Relaxed structures: Ge

Films of Ge with (110) faces were cut to different thicknesses. Hydrogen caps every broken bond. The in-plane lattice was held at the bulk's, and all atoms relaxed.

Ge (Ia-3), relaxed in revPBE (SIESTA):
{"group": "Ia-3", "cell": {"a": 7.199}, "sites": [["Ge", "16c", 0.1491, 0.1491, 0.1491]]}

The (110) surface of Ge (Ia-3), 4.9 Å film, hydrogen-capped, relaxed in revPBE (SIESTA):
16
Lattice="6.2355 0 0 -2.0785 5.8789 0 0 0 19.2787" pbc="T T F"
H -0.082 2.052 6.159
H 3.753 2.799 6.485
H 1.327 0.236 7.143
Ge 5.022 2.25 7.221
H 2.858 4.75 7.683
Ge 4.415 0.161 8.416
Ge 1.954 0.076 8.579
Ge -0.574 3.538 9.235
Ge 1.449 2.108 10.044
Ge 3.577 3.338 10.7
Ge 2.837 5.685 10.863
H 1.447 5.748 11.596
Ge 0.447 1.075 12.058
H 3.938 2.799 12.136
H 1.387 0.062 12.794
H -0.117 2.076 13.12

The (110) surface of Ge (Ia-3), 7.4 Å film, hydrogen-capped, relaxed in revPBE (SIESTA):
20
Lattice="6.2355 0 0 -2.0785 5.8789 0 0 0 21.7357" pbc="T T F"
H -0.179 1.985 6.202
H 3.631 2.65 6.51
H 1.392 0.07 6.937
Ge 4.916 2.158 7.261
H 2.901 4.658 7.746
Ge -0.164 5.866 8.422
Ge 4.377 0.047 8.457
Ge -0.664 3.503 9.238
Ge 1.406 2.043 9.837
Ge 3.504 3.221 10.784
Ge 2.731 5.598 10.952
Ge 0.673 0.896 11.898
Ge 0.664 5.316 12.498
Ge 3.937 2.892 13.279
Ge 0.164 2.952 13.314
H 3.334 4.16 13.99
Ge 3.398 0.781 14.475
H 0.687 2.869 14.799
H 4.683 0.289 15.226
H 2.258 0.955 15.534

The (110) surface of Ge (Ia-3), 9.8 Å film, hydrogen-capped, relaxed in revPBE (SIESTA):
24
Lattice="6.2355 0 0 -2.0785 5.8789 0 0 0 24.1927" pbc="T T F"
H -0.128 2.113 6.163
H 3.687 2.781 6.488
H 1.343 0.149 6.956
Ge 4.967 2.256 7.228
H 2.893 4.722 7.571
Ge 4.401 0.098 8.326
Ge 1.935 0.052 8.415
Ge -0.606 3.558 9.247
Ge 1.454 2.096 9.866
Ge 3.564 3.277 10.817
Ge 2.751 5.644 10.816
Ge 0.646 0.932 11.9
Ge 0.663 5.328 12.293
Ge 0.247 3.005 13.377
Ge 3.98 2.983 13.376
Ge 3.569 0.6 14.327
Ge 3.556 5.023 14.946
Ge 1.482 0.371 15.778
Ge 0.704 2.712 15.866
H -0.67 2.832 16.621
Ge 2.55 3.965 16.964
H -0.307 5.724 17.237
H 3.471 2.934 17.705
H 2.035 4.993 18.03
